Relaxed structures: Rb2ScInI4Br2

In Rb2ScInI4Br2, every Rb atom was replaced by Na, K or Cs. Each began in the structure of Rb2ScInI4Br2, and the atoms and the lattice relaxed within its symmetry.

Rb2ScInI4Br2 (P-1), relaxed in r2SCAN (our DFT code):
{"group": "P-1", "cell": {"a": 7.777, "b": 8.205, "c": 8.507, "alpha": 96.15, "beta": 114.97, "gamma": 114.35}, "sites": [["Br", "2i", 0.1495, 0.8515, 0.3379], ["I", "2i", 0.0802, 0.2985, 0.3342], ["I", "2i", 0.4438, 0.2364, 0.8216], ["In", "1c", 0, 0.5, 0], ["Rb", "2i", 0.4796, 0.7705, 0.7163], ["Sc", "1b", 0, 0, 0.5]]}

Rb2ScInI4Br2 (P-1), relaxed in PBEsol (our DFT code):
{"group": "P-1", "cell": {"a": 7.653, "b": 8.051, "c": 8.392, "alpha": 96.07, "beta": 115.13, "gamma": 114.37}, "sites": [["Br", "2i", 0.1499, 0.8496, 0.3369], ["I", "2i", 0.0794, 0.2999, 0.3331], ["I", "2i", 0.4468, 0.2389, 0.8223], ["In", "1c", 0, 0.5, 0], ["Rb", "2i", 0.4804, 0.7701, 0.7177], ["Sc", "1b", 0, 0, 0.5]]}

Rb2ScInI4Br2 (P-1), relaxed in LDA (CP2K):
{"group": "P-1", "cell": {"a": 7.44, "b": 7.793, "c": 8.343, "alpha": 96.75, "beta": 114.86, "gamma": 113.32}, "sites": [["Br", "2i", 0.1668, 0.8531, 0.3446], ["I", "2i", 0.0747, 0.3043, 0.3336], ["I", "2i", 0.4446, 0.2472, 0.8246], ["In", "1c", 0, 0.5, 0], ["Rb", "2i", 0.4854, 0.7654, 0.7243], ["Sc", "1b", 0, 0, 0.5]]}

Na2ScInI4Br2 (P-1), relaxed in PBEsol (our DFT code):
{"group": "P-1", "cell": {"a": 7.717, "b": 7.744, "c": 7.987, "alpha": 62.46, "beta": 61.21, "gamma": 65.63}, "sites": [["Br", "2i", 0.316, 0.2308, 0.5925], ["I", "2i", 0.121, 0.725, 0.7168], ["I", "2i", 0.4071, 0.7232, 0.1369], ["In", "1a", 0, 0, 0], ["Na", "2i", 0.3172, 0.0767, 0.3156], ["Sc", "1h", 0.5, 0.5, 0.5]]}

Na2ScInI4Br2 (P-1), relaxed in LDA (CP2K):
{"group": "P-1", "cell": {"a": 7.519, "b": 7.625, "c": 7.754, "alpha": 63.13, "beta": 61.61, "gamma": 66.83}, "sites": [["Br", "2i", 0.3147, 0.2276, 0.5901], ["I", "2i", 0.1155, 0.7171, 0.7234], ["I", "2i", 0.4081, 0.7176, 0.1307], ["In", "1a", 0, 0, 0], ["Na", "2i", 0.3154, 0.0677, 0.3156], ["Sc", "1h", 0.5, 0.5, 0.5]]}

K2ScInI4Br2 (P-1), relaxed in PBEsol (our DFT code):
{"group": "P-1", "cell": {"a": 7.522, "b": 8.09, "c": 8.238, "alpha": 95.84, "beta": 115.08, "gamma": 114.35}, "sites": [["Br", "2i", 0.157, 0.8553, 0.3353], ["I", "2i", 0.1111, 0.3172, 0.3555], ["I", "2i", 0.4438, 0.215, 0.8409], ["In", "1c", 0, 0.5, 0], ["K", "2i", 0.4745, 0.7808, 0.707], ["Sc", "1b", 0, 0, 0.5]]}

K2ScInI4Br2 (P-1), relaxed in LDA (CP2K):
{"group": "P-1", "cell": {"a": 7.295, "b": 7.837, "c": 8.171, "alpha": 96.62, "beta": 114.61, "gamma": 113.33}, "sites": [["Br", "2i", 0.1734, 0.8574, 0.3427], ["I", "2i", 0.1104, 0.3227, 0.3572], ["I", "2i", 0.4403, 0.221, 0.8448], ["In", "1c", 0, 0.5, 0], ["K", "2i", 0.4779, 0.7785, 0.7127], ["Sc", "1b", 0, 0, 0.5]]}

Cs2ScInI4Br2 (P-1), relaxed in PBEsol (our DFT code) (doubtful: two programs disagree under PBEsol):
{"group": "P-1", "cell": {"a": 7.965, "b": 8.202, "c": 8.411, "alpha": 96.33, "beta": 116.14, "gamma": 115.57}, "sites": [["Br", "2i", 0.1266, 0.8358, 0.3331], ["Cs", "2i", 0.4961, 0.7673, 0.7291], ["I", "2i", 0.0214, 0.2546, 0.2867], ["I", "2i", 0.4578, 0.277, 0.7971], ["In", "1c", 0, 0.5, 0], ["Sc", "1b", 0, 0, 0.5]]}

Cs2ScInI4Br2 (P-1), relaxed in LDA (CP2K):
{"group": "P-1", "cell": {"a": 7.828, "b": 8.11, "c": 8.22, "alpha": 117.11, "beta": 94.98, "gamma": 115.5}, "sites": [["Br", "2i", 0.298, 0, 0.6628], ["Cs", "2i", 0.2676, 0.5361, 0.267], ["I", "2i", 0.162, 0.9902, 0.2019], ["I", "2i", 0.2346, 0.4698, 0.7246], ["In", "1d", 0.5, 0, 0], ["Sc", "1b", 0, 0, 0.5]]}

K2ScInI4Br2 (P-1), held on the lattice of Rb2ScInI4Br2, relaxed in r2SCAN (our DFT code):
{"group": "P-1", "cell": {"a": 7.778, "b": 8.208, "c": 8.506, "alpha": 96.14, "beta": 114.98, "gamma": 114.37}, "sites": [["Br", "2i", 0.1565, 0.8567, 0.3405], ["I", "2i", 0.1119, 0.3165, 0.3588], ["I", "2i", 0.4368, 0.2142, 0.8378], ["In", "1c", 0, 0.5, 0], ["K", "2i", 0.474, 0.7849, 0.7069], ["Sc", "1b", 0, 0, 0.5]]}

K2ScInI4Br2 (P-1), held on the lattice of Rb2ScInI4Br2, relaxed in PBEsol (our DFT code):
{"group": "P-1", "cell": {"a": 7.653, "b": 8.051, "c": 8.392, "alpha": 96.06, "beta": 115.13, "gamma": 114.37}, "sites": [["Br", "2i", 0.1554, 0.8535, 0.3389], ["I", "2i", 0.1093, 0.3165, 0.3553], ["I", "2i", 0.4411, 0.2177, 0.837], ["In", "1c", 0, 0.5, 0], ["K", "2i", 0.4753, 0.7837, 0.7092], ["Sc", "1b", 0, 0, 0.5]]}

K2ScInI4Br2 (P-1), held on the lattice of Rb2ScInI4Br2, relaxed in LDA (CP2K):
{"group": "P-1", "cell": {"a": 7.44, "b": 7.794, "c": 8.342, "alpha": 96.74, "beta": 114.85, "gamma": 113.34}, "sites": [["Br", "2i", 0.1713, 0.856, 0.3466], ["I", "2i", 0.1093, 0.3226, 0.3579], ["I", "2i", 0.4387, 0.2224, 0.8416], ["In", "1c", 0, 0.5, 0], ["K", "2i", 0.4803, 0.7817, 0.7153], ["Sc", "1b", 0, 0, 0.5]]}
